Relaxed structures: CoCuAl2

Hydrostatic pressure was applied to CoCuAl2. The atoms and the lattice relaxed at each pressure.

CoCuAl2 (P4/mmm), at 2 GPa, spin-polarized, relaxed in PBE (VASP):
{"group": "P4/mmm", "cell": {"a": 2.882, "c": 5.938}, "sites": [["Al", "2h", 0.5, 0.5, 0.2342], ["Co", "1a", 0, 0, 0], ["Cu", "1b", 0, 0, 0.5]]}

CoCuAl2 (P4/mmm), at 4 GPa, spin-polarized, relaxed in PBE (VASP):
{"group": "P4/mmm", "cell": {"a": 2.871, "c": 5.906}, "sites": [["Al", "2h", 0.5, 0.5, 0.2347], ["Co", "1a", 0, 0, 0], ["Cu", "1b", 0, 0, 0.5]]}

CoCuAl2 (P4/mmm), at 8 GPa, spin-polarized, relaxed in PBE (VASP):
{"group": "P4/mmm", "cell": {"a": 2.85, "c": 5.851}, "sites": [["Al", "2h", 0.5, 0.5, 0.2355], ["Co", "1a", 0, 0, 0], ["Cu", "1b", 0, 0, 0.5]]}
